Relaxed structures: Hf2NbAg

Films of Hf2NbAg with (110) faces were cut to different thicknesses. Each has the bulk's composition, and bare surfaces. The in-plane lattice was held at the bulk's, and all atoms relaxed.

The (110) surface of Hf2NbAg (P4/mmm), 4.8 Å film, relaxed in r2SCAN:
8
Lattice="6.9013 0 0 0 4.7831 0 0 0 15.3812" pbc="T T F"
Hf 1.589 2.392 6.482
Hf 5.312 2.392 6.482
Nb 0 0 6.678
Ag 3.451 0 6.725
Nb 0 2.392 8.703
Ag 3.451 2.392 8.656
Hf 1.589 0 8.899
Hf 5.312 0 8.899

The (110) surface of Hf2NbAg (P4/mmm), 4.8 Å film, relaxed in PBEsol:
8
Lattice="6.7581 0 0 0 4.7626 0 0 0 15.3812" pbc="T T F"
Hf 1.583 2.381 6.448
Hf 5.175 2.381 6.448
Nb 0 0 6.737
Ag 3.379 0 6.724
Nb 0 2.381 8.644
Ag 3.379 2.381 8.658
Hf 1.583 0 8.933
Hf 5.175 0 8.933

The (110) surface of Hf2NbAg (P4/mmm), 7.1 Å film, relaxed in r2SCAN:
12
Lattice="6.9013 0 0 0 4.7831 0 0 0 17.7624" pbc="T T F"
Nb 0 0 6.528
Ag 3.451 0 6.591
Hf 1.59 2.392 6.568
Hf 5.311 2.392 6.568
Hf 1.633 0 8.881
Hf 5.268 0 8.881
Nb 0 2.392 8.881
Ag 3.451 2.392 8.881
Nb 0 0 11.234
Ag 3.451 0 11.172
Hf 1.59 2.392 11.195
Hf 5.311 2.392 11.195

The (110) surface of Hf2NbAg (P4/mmm), 7.1 Å film, relaxed in PBEsol:
12
Lattice="6.7581 0 0 0 4.7626 0 0 0 17.7624" pbc="T T F"
Hf 1.575 2.381 6.546
Hf 5.183 2.381 6.546
Nb 0 0 6.589
Ag 3.379 0 6.585
Hf 1.61 0 8.881
Hf 5.148 0 8.881
Nb 0 2.381 8.881
Ag 3.379 2.381 8.881
Nb 0 0 11.174
Ag 3.379 0 11.177
Hf 1.575 2.381 11.217
Hf 5.183 2.381 11.217

The (110) surface of Hf2NbAg (P4/mmm), 9.5 Å film, relaxed in r2SCAN:
16
Lattice="6.9013 0 0 0 4.7831 0 0 0 20.1436" pbc="T T F"
Hf 1.58 2.392 6.491
Hf 5.322 2.392 6.491
Ag 3.451 0 6.616
Nb 0 0 6.666
Nb 0 2.392 8.833
Ag 3.451 2.392 8.761
Hf 1.676 0 8.927
Hf 5.226 0 8.927
Hf 1.676 2.392 11.217
Hf 5.226 2.392 11.217
Nb 0 0 11.311
Ag 3.451 0 11.383
Nb 0 2.392 13.477
Ag 3.451 2.392 13.527
Hf 1.58 0 13.652
Hf 5.322 0 13.652

The (110) surface of Hf2NbAg (P4/mmm), 9.5 Å film, relaxed in PBEsol:
16
Lattice="6.7581 0 0 0 4.7626 0 0 0 20.1436" pbc="T T F"
Hf 1.565 2.381 6.499
Hf 5.193 2.381 6.499
Ag 3.379 0 6.62
Nb 0 0 6.679
Nb 0 2.381 8.832
Ag 3.379 2.381 8.776
Hf 1.638 0 8.931
Hf 5.121 0 8.931
Hf 1.638 2.381 11.212
Hf 5.121 2.381 11.212
Nb 0 0 11.312
Ag 3.379 0 11.367
Nb 0 2.381 13.464
Ag 3.379 2.381 13.523
Hf 1.565 0 13.644
Hf 5.193 0 13.644
